Relaxed structures: Pt3Ni3GeSi2

Biaxial strain was applied to Pt3Ni3GeSi2 in the (001) plane. Positive strain is tensile. The atoms and the rest of the lattice relaxed, so that the only stress is the imposed one.

Pt3Ni3GeSi2 (I-4m2), -0.75% biaxial strain in the (001) plane, relaxed in PBEsol (VASP):
{"group": "I-4m2", "cell": {"a": 3.748, "c": 18.081}, "sites": [["Ge", "2a", 0, 0, 0], ["Ni", "2c", 0, 0.5, 0.25], ["Ni", "4f", 0, 0.5, 0.091], ["Pt", "2d", 0, 0.5, 0.75], ["Pt", "4f", 0, 0.5, 0.5878], ["Si", "4e", 0, 0, 0.3313]]}

Pt3Ni3GeSi2 (I-4m2), +0.75% biaxial strain in the (001) plane, relaxed in PBEsol (VASP):
{"group": "I-4m2", "cell": {"a": 3.805, "c": 17.75}, "sites": [["Ge", "2a", 0, 0, 0], ["Ni", "2c", 0, 0.5, 0.25], ["Ni", "4f", 0, 0.5, 0.0904], ["Pt", "2d", 0, 0.5, 0.75], ["Pt", "4f", 0, 0.5, 0.5874], ["Si", "4e", 0, 0, 0.3315]]}

Pt3Ni3GeSi2 (I-4m2), +1.5% biaxial strain in the (001) plane, relaxed in PBEsol (VASP):
{"group": "I-4m2", "cell": {"a": 3.833, "c": 17.556}, "sites": [["Ge", "2a", 0, 0, 0], ["Ni", "2c", 0, 0.5, 0.25], ["Ni", "4f", 0, 0.5, 0.0899], ["Pt", "2d", 0, 0.5, 0.75], ["Pt", "4f", 0, 0.5, 0.5871], ["Si", "4e", 0, 0, 0.3317]]}

Pt3Ni3GeSi2 (I-4m2), +1.5% biaxial strain in the (001) plane, other dimensions held, relaxed in PBEsol (VASP):
{"group": "I-4m2", "cell": {"a": 3.833, "c": 17.92}, "sites": [["Ge", "2a", 0, 0, 0], ["Ni", "2c", 0, 0.5, 0.25], ["Ni", "4f", 0, 0.5, 0.0909], ["Pt", "2d", 0, 0.5, 0.75], ["Pt", "4f", 0, 0.5, 0.5877], ["Si", "4e", 0, 0, 0.3314]]}
